Monoclinic Ag2GeTe3 from first principles

The starting structure is that of Cu2GeSe3 (Cc), with Cu replaced by Ag and Se replaced by Te.

PBEsol: plane-wave DFT (VASP), gave the structure
MACE-MPA-0: machine-learned potential, relaxed for itself
r2SCAN: meta-GGA DFT (VASP), at the PBEsol geometry

Computing times, on virtual CPUs of a shared server
Method | k-points | One run
PBEsol (VASP) | 5×5×4 | 3.7 min on 8 CPUs
r2SCAN (VASP) | 5×5×4 | 4.9 min on 16 CPUs
MACE-MPA-0 | n/a | under 1 s on 1 CPU
One run is the wall time to compute the 12-atom cell from scratch, at fixed geometry with those k-points, plus any analysis of its bands, orbitals and charges, which differs between methods.

Spin-orbit coupling is left out of the properties listed below, though the crystal holds Te.

Method | Band gap (eV) | Formation energy (eV/atom) | Volume per atom (Å³) | Bulk modulus (GPa)
PBEsol | 0.00 | −0.021 | 30.22 | n/a
MACE-MPA-0 | n/a | −0.107 | 32.39 | 33
r2SCAN | 0.11 | n/a | n/a | n/a

It has no band gap in PBEsol.

At 0 K, MACE-MPA-0 finds no imaginary vibration at the zone centre.

The crystal is monoclinic (Cc). Its primitive cell in fractional coordinates:
a, b, c = 7.658, 7.658, 7.595 Å; α, β, γ = 98.95°, 98.95°, 120.91°
Ge 0.6751 0.5093 0.0125
Ge 0.5093 0.6751 0.5125
Ag 0.9742 0.1491 0.9839
Ag 0.3451 0.8241 0.0025
Ag 0.1491 0.9742 0.4839
Ag 0.8241 0.3451 0.5025
Te 0.0395 0.8667 0.1066
Te 0.7046 0.2204 0.1249
Te 0.5269 0.373 0.6363
Te 0.373 0.5269 0.1363
Te 0.2204 0.7046 0.6249
Te 0.8667 0.0395 0.6066

Ag has 4 Te at 2.72 to 2.80 Å; Ge has 4 Te at 2.59 to 2.72 Å.